Relaxed structures: BaLa2S4

In BaLa2S4, one Ba atom in 4 was replaced by K, Rb or Sr. All runs used one cell of 28 atoms, in which the atoms and the lattice relaxed.

BaLa2S4 (I-42d), relaxed in r2SCAN:
{"group": "I-42d", "cell": {"a": 8.984, "c": 8.924}, "sites": [["Ba", "4a", 0, 0, 0], ["La", "8d", 0.1253, 0.25, 0.625], ["S", "16e", 0.0765, 0.1697, 0.313]]}

BaLa2S4 (I-42d), relaxed in PBEsol:
{"group": "I-42d", "cell": {"a": 8.823, "c": 8.779}, "sites": [["Ba", "4a", 0, 0, 0], ["La", "8d", 0.1277, 0.25, 0.625], ["S", "16e", 0.0793, 0.1674, 0.3103]]}

BaLa2S4 (I-42d), relaxed in r2SCAN+rVV10:
{"group": "I-42d", "cell": {"a": 8.938, "c": 8.879}, "sites": [["Ba", "4a", 0, 0, 0], ["La", "8d", 0.1265, 0.25, 0.625], ["S", "16e", 0.0773, 0.1692, 0.3119]]}

K substituting for Ba in BaLa2S4 (I-42d), 1 in 4, spin-polarized, relaxed in r2SCAN:
{"group": "P-4", "cell": {"a": 8.931, "c": 8.961}, "sites": [["Ba", "1d", 0.5, 0.5, 0.5], ["Ba", "2g", 0, 0.5, 0.2536], ["K", "1a", 0, 0, 0], ["La", "4h", 0.1229, 0.2471, 0.6324], ["La", "4h", 0.2466, 0.6286, 0.8799], ["S", "4h", 0.0788, 0.3316, 0.9414], ["S", "4h", 0.0805, 0.1687, 0.3184], ["S", "4h", 0.1671, 0.5773, 0.5669], ["S", "4h", 0.3312, 0.5771, 0.1885]]}

K substituting for Ba in BaLa2S4 (I-42d), 1 in 4, spin-polarized, relaxed in PBEsol:
{"group": "P-4", "cell": {"a": 8.773, "c": 8.819}, "sites": [["Ba", "1d", 0.5, 0.5, 0.5], ["Ba", "2g", 0, 0.5, 0.2528], ["K", "1a", 0, 0, 0], ["La", "4h", 0.1255, 0.2474, 0.6309], ["La", "4h", 0.247, 0.6304, 0.8785], ["S", "4h", 0.0812, 0.3345, 0.9427], ["S", "4h", 0.0826, 0.167, 0.3154], ["S", "4h", 0.1653, 0.5799, 0.5634], ["S", "4h", 0.3341, 0.5801, 0.1903]]}

K substituting for Ba in BaLa2S4 (I-42d), 1 in 4, spin-polarized, relaxed in r2SCAN+rVV10:
{"group": "P-4", "cell": {"a": 8.886, "c": 8.911}, "sites": [["Ba", "1d", 0.5, 0.5, 0.5], ["Ba", "2g", 0, 0.5, 0.2532], ["K", "1a", 0, 0, 0], ["La", "4h", 0.1247, 0.2472, 0.6317], ["La", "4h", 0.2466, 0.6299, 0.8793], ["S", "4h", 0.0794, 0.3319, 0.9421], ["S", "4h", 0.0809, 0.1682, 0.3166], ["S", "4h", 0.1669, 0.5782, 0.5652], ["S", "4h", 0.3319, 0.578, 0.1893]]}

Rb substituting for Ba in BaLa2S4 (I-42d), 1 in 4, spin-polarized, relaxed in r2SCAN:
{"group": "P-4", "cell": {"a": 8.957, "c": 8.985}, "sites": [["Ba", "1d", 0.5, 0.5, 0.5], ["Ba", "2g", 0, 0.5, 0.2527], ["La", "4h", 0.1222, 0.248, 0.629], ["La", "4h", 0.2482, 0.6274, 0.8761], ["Rb", "1a", 0, 0, 0], ["S", "4h", 0.079, 0.1709, 0.3186], ["S", "4h", 0.0808, 0.3388, 0.9376], ["S", "4h", 0.169, 0.5756, 0.565], ["S", "4h", 0.332, 0.5784, 0.1866]]}

Rb substituting for Ba in BaLa2S4 (I-42d), 1 in 4, spin-polarized, relaxed in PBEsol:
{"group": "P-4", "cell": {"a": 8.795, "c": 8.837}, "sites": [["Ba", "1d", 0.5, 0.5, 0.5], ["Ba", "2g", 0, 0.5, 0.2524], ["La", "4h", 0.1252, 0.2482, 0.6294], ["La", "4h", 0.2484, 0.6301, 0.8765], ["Rb", "1a", 0, 0, 0], ["S", "4h", 0.082, 0.1684, 0.3165], ["S", "4h", 0.083, 0.3402, 0.9402], ["S", "4h", 0.1663, 0.579, 0.5624], ["S", "4h", 0.3345, 0.5807, 0.1894]]}

Rb substituting for Ba in BaLa2S4 (I-42d), 1 in 4, spin-polarized, relaxed in r2SCAN+rVV10:
{"group": "P-4", "cell": {"a": 8.91, "c": 8.931}, "sites": [["Ba", "1d", 0.5, 0.5, 0.5], ["Ba", "2g", 0, 0.5, 0.2524], ["La", "4h", 0.1242, 0.248, 0.6287], ["La", "4h", 0.2482, 0.6294, 0.8759], ["Rb", "1a", 0, 0, 0], ["S", "4h", 0.0797, 0.1703, 0.317], ["S", "4h", 0.0814, 0.3389, 0.9386], ["S", "4h", 0.1686, 0.5767, 0.5634], ["S", "4h", 0.3327, 0.5793, 0.1876]]}

Sr substituting for Ba in BaLa2S4 (I-42d), 1 in 4, relaxed in r2SCAN:
{"group": "P-4", "cell": {"a": 8.948, "c": 8.889}, "sites": [["Ba", "1d", 0.5, 0.5, 0.5], ["Ba", "2g", 0, 0.5, 0.2508], ["La", "4h", 0.1247, 0.2487, 0.6264], ["La", "4h", 0.2495, 0.6293, 0.8758], ["S", "4h", 0.0727, 0.3225, 0.9403], ["S", "4h", 0.0763, 0.1682, 0.3103], ["S", "4h", 0.1693, 0.5771, 0.5636], ["S", "4h", 0.3302, 0.578, 0.187], ["Sr", "1a", 0, 0, 0]]}

Sr substituting for Ba in BaLa2S4 (I-42d), 1 in 4, relaxed in PBEsol:
{"group": "P-4", "cell": {"a": 8.791, "c": 8.747}, "sites": [["Ba", "1d", 0.5, 0.5, 0.5], ["Ba", "2g", 0, 0.5, 0.2505], ["La", "4h", 0.1272, 0.2486, 0.6259], ["La", "4h", 0.249, 0.63, 0.8757], ["S", "4h", 0.0761, 0.3254, 0.9425], ["S", "4h", 0.0789, 0.1659, 0.3071], ["S", "4h", 0.1669, 0.5798, 0.5605], ["S", "4h", 0.3326, 0.5802, 0.1897], ["Sr", "1a", 0, 0, 0]]}

Sr substituting for Ba in BaLa2S4 (I-42d), 1 in 4, relaxed in r2SCAN+rVV10:
{"group": "P-4", "cell": {"a": 8.903, "c": 8.843}, "sites": [["Ba", "1d", 0.5, 0.5, 0.5], ["Ba", "2g", 0, 0.5, 0.2506], ["La", "4h", 0.1261, 0.2486, 0.6261], ["La", "4h", 0.2494, 0.63, 0.8757], ["S", "4h", 0.0737, 0.3232, 0.9412], ["S", "4h", 0.077, 0.1676, 0.3089], ["S", "4h", 0.1688, 0.5779, 0.5623], ["S", "4h", 0.3308, 0.5786, 0.1881], ["Sr", "1a", 0, 0, 0]]}
